Relaxed structures: TiNbO4

The outermost plane of O on both faces of a (100) film of TiNbO4 was replaced by S or Se. The film has 18 atoms in its cell. They relaxed, at the in-plane lattice that an earlier step gave it.

A (100) film of TiNbO4, about 10 Å thick ({110} on the underlying tetragonal axes), relaxed in PBE (Quantum ESPRESSO):
18
Lattice="6.8262 0 0 0 2.9852 0 0 0 22.3124" pbc="T T F"
O 0 0 6.564
O 2.093 1.493 7.499
O 4.733 1.493 7.499
Ti 0 1.493 7.621
Nb 3.413 0 7.914
O 0 0 9.15
O 3.413 0 9.772
Nb 0 0 11.156
O 1.456 1.493 11.156
Ti 3.413 1.493 11.156
O 5.37 1.493 11.156
O 3.413 0 12.541
O 0 0 13.162
Nb 3.413 0 14.398
Ti 0 1.493 14.692
O 2.093 1.493 14.814
O 4.733 1.493 14.814
O 0 0 15.748

A (100) film of TiNbO4, about 10 Å thick ({110} on the underlying tetragonal axes), with S for the outermost O, spin-polarized, relaxed in PBE (Quantum ESPRESSO):
18
Lattice="6.8262 0 0 0 2.9852 0 0 0 22.1836" pbc="T T F"
S 0 0 5.849
O 2.097 1.493 7.536
O 4.73 1.493 7.536
Ti 0 1.493 7.616
Nb 3.413 0 7.881
O 0 0 9.038
O 3.413 0 9.74
Nb 0 0 11.092
O 1.428 1.493 11.092
Ti 3.413 1.493 11.092
O 5.398 1.493 11.092
O 3.413 0 12.444
O 0 0 13.145
Nb 3.413 0 14.302
Ti 0 1.493 14.568
O 2.097 1.493 14.648
O 4.73 1.493 14.648
S 0 0 16.335

A (100) film of TiNbO4, about 10 Å thick ({110} on the underlying tetragonal axes), with Se for the outermost O, spin-polarized, relaxed in PBE (Quantum ESPRESSO):
18
Lattice="6.8262 0 0 0 2.9852 0 0 0 22.1836" pbc="T T F"
Se 0 0 5.599
O 2.077 1.493 7.534
O 4.749 1.493 7.534
Ti 0 1.493 7.642
Nb 3.413 0 7.878
O 0 0 9.013
O 3.413 0 9.736
Nb 0 0 11.092
O 1.425 1.493 11.092
Ti 3.413 1.493 11.092
O 5.401 1.493 11.092
O 3.413 0 12.448
O 0 0 13.171
Nb 3.413 0 14.306
Ti 0 1.493 14.541
O 2.077 1.493 14.65
O 4.749 1.493 14.65
Se 0 0 16.585
